Ta3MoW2B6 (C2)

This crystal was modelled from TaMoB2 (Amm2) by replacing 66.7% of the Mo by W in an ordered pattern.

How was it computed?
r2SCAN: meta-GGA DFT, gave the structure
PBEsol: plane-wave DFT, relaxed for itself
PET-OMat-S: machine-learned potential, relaxed for itself

Computing times, on virtual CPUs of a shared AMD EPYC server
Method | k-points | One run
r2SCAN | 7×6×6 | 86 s on 1 CPU
PBEsol | 7×6×6 | 57 s on 1 CPU
r2SCAN+SOC | 7×6×6 | 2.1 min on 2 CPUs
PET-OMat-S | n/a | under 1 s on 1 CPU
One run is the wall time to compute the 12-atom cell from scratch, at fixed geometry with those k-points, plus any analysis of its bands, orbitals and charges, which differs between methods.

The density of states is a broadened average over interpolated bands, and can be 20% or more from the value at the Fermi level itself.

Where are the atoms?
{"space_group": "C2 (No. 5)", "abc_angstrom": [7.025, 8.547, 4.488], "angles": [90, 106.66, 90], "sites": [["B", "2a", 0, 0.2936, 0], ["B", "4c", 0.166, 0.7926, 0.3332], ["B", "4c", 0.1666, 0.414, 0.8333], ["B", "2b", 0, 0.9128, 0.5], ["W", "4c", 0.3328, 0.2093, 0.1666], ["Mo", "2b", 0, 0.2099, 0.5], ["Ta", "2a", 0, 0.0001, 0], ["Ta", "4c", 0.1668, 0.5, 0.3333]]}

What does the calculation predict?
Property | r2SCAN | PBEsol | PET-OMat-S
Formation energy (eV/atom) | −0.665 | −0.684 | −0.626
Volume per atom (Å³) | 10.76 | 10.64 | 10.88
Bulk modulus (GPa) | n/a | 325 | 295
Density of states within 0.4 eV of E_F (states/eV per atom) | 0.32 | 0.33 | n/a
Shear modulus (GPa) | n/a | 211 | 192
Debye temperature from elasticity (K) | n/a | 583 | 559

It has no band gap in r2SCAN, and the states at the Fermi level are mainly Ta d and W d.

What is known of its stability?
At 0 K, r2SCAN finds no imaginary vibration at the zone centre.